Relaxed structures: Ta2Mo2AsP3

Films of Ta2Mo2AsP3 with (010) faces were cut to different thicknesses. Each has the bulk's composition, and bare surfaces. Indices refer to the conventional cell of the ordered crystal (Cm). The in-plane lattice was held at the bulk's, and all atoms relaxed.

Ta2Mo2AsP3 (Cm), relaxed in PBEsol:
{"group": "Cm", "cell": {"a": 11.702, "b": 3.303, "c": 6.547, "beta": 106.23}, "sites": [["As", "2a", 0.4164, 0.5, 0.7078], ["Mo", "2a", 0.2446, 0.5, 0.8775], ["Mo", "2a", 0.2453, 0.5, 0.3675], ["P", "2a", 0.1687, 0, 0.0853], ["P", "2a", 0.1708, 0, 0.5845], ["P", "2a", 0.4135, 0.5, 0.2071], ["Ta", "2a", 0.0016, 0.5, 0.0096], ["Ta", "2a", 0.0031, 0.5, 0.4927]]}

The (010) surface of Ta2Mo2AsP3 (Cm), 5.0 Å film, relaxed in PBEsol:
24
Lattice="6.5471 0 0 -3.2713 11.2353 0 0 0 16.3032" pbc="T T F"
As 0.013 6.559 6.172
P 3.266 6.708 6.437
P 1.645 3.857 6.601
P 4.911 3.893 6.597
Mo -1.642 8.473 6.6
Mo 1.646 8.518 6.622
Ta 0.11 10.949 6.623
Ta 3.155 10.936 6.588
As 1.616 0.882 8.152
P 4.927 0.926 8.152
Mo 3.307 2.945 8.152
Mo -0.026 2.964 8.152
Ta -1.619 5.803 8.152
Ta 1.624 5.768 8.152
P -0.024 9.134 8.152
P 3.302 9.175 8.152
P 1.645 3.857 9.702
P 4.911 3.893 9.706
Mo -1.642 8.473 9.703
Mo 1.646 8.518 9.681
Ta 0.11 10.949 9.68
Ta 3.155 10.936 9.715
P 3.266 6.708 9.866
As 0.013 6.559 10.131

The (010) surface of Ta2Mo2AsP3 (Cm), 6.6 Å film, relaxed in PBEsol:
32
Lattice="6.5471 0 0 -3.2713 11.2353 0 0 0 17.9549" pbc="T T F"
As 0.003 6.635 6.28
P 4.911 3.876 6.433
P 1.639 3.837 6.452
P 3.272 6.753 6.485
Ta 0.09 10.838 6.589
Ta 3.182 10.859 6.578
Mo -1.647 8.527 6.777
Mo 1.653 8.547 6.778
As 1.642 0.921 7.972
P 4.903 0.92 8.033
Mo -0.037 2.906 7.999
Mo 3.313 2.901 8.008
Ta 1.673 5.662 8.117
Ta 4.876 5.689 8.121
P -0.004 9.257 8.349
P 3.284 9.305 8.344
P 1.632 3.639 9.606
P 4.92 3.688 9.61
Ta 3.308 0.044 9.838
Ta 6.512 0.071 9.834
P 3.267 6.538 9.922
Mo 1.678 8.518 9.946
As 0.007 6.538 9.983
Mo -1.673 8.524 9.956
Mo -0.011 2.909 11.178
Mo 3.289 2.929 11.177
Ta 1.726 5.22 11.366
Ta 4.818 5.242 11.377
P 4.908 1.136 11.47
P 0.003 9.455 11.503
P 3.276 9.493 11.522
As 1.639 1.017 11.674

The (010) surface of Ta2Mo2AsP3 (Cm), 8.3 Å film, relaxed in PBEsol:
40
Lattice="6.5471 0 0 -3.2713 11.2353 0 0 0 19.6065" pbc="T T F"
As 0.006 6.643 6.244
P 3.273 6.765 6.434
P 1.639 3.696 6.528
P 4.913 3.734 6.506
Ta 3.137 10.963 6.541
Ta 0.125 10.942 6.563
Mo -1.647 8.538 6.684
Mo 1.654 8.566 6.697
As 1.635 0.941 8.001
P 4.907 0.971 8.085
Ta 1.691 5.595 8.065
Ta 4.863 5.62 8.066
Mo -0.035 2.896 8.185
Mo 3.307 2.894 8.191
P -0.007 9.284 8.246
P 3.291 9.328 8.238
Ta 3.319 0.038 9.803
Ta 6.499 0.055 9.803
P 1.64 3.761 9.803
P 4.907 3.805 9.803
As 0.009 6.517 9.803
P 3.272 6.54 9.803
Mo -1.666 8.438 9.803
Mo 1.677 8.441 9.803
Mo -0.035 2.896 11.422
Mo 3.307 2.894 11.415
P -0.007 9.284 11.36
P 3.291 9.328 11.368
P 4.907 0.971 11.522
Ta 1.691 5.595 11.542
Ta 4.863 5.62 11.541
As 1.635 0.941 11.606
Mo -1.647 8.538 12.922
Mo 1.654 8.566 12.909
Ta 0.125 10.942 13.044
P 1.639 3.696 13.079
P 4.913 3.734 13.101
Ta 3.137 10.963 13.066
P 3.273 6.765 13.172
As 0.006 6.643 13.363
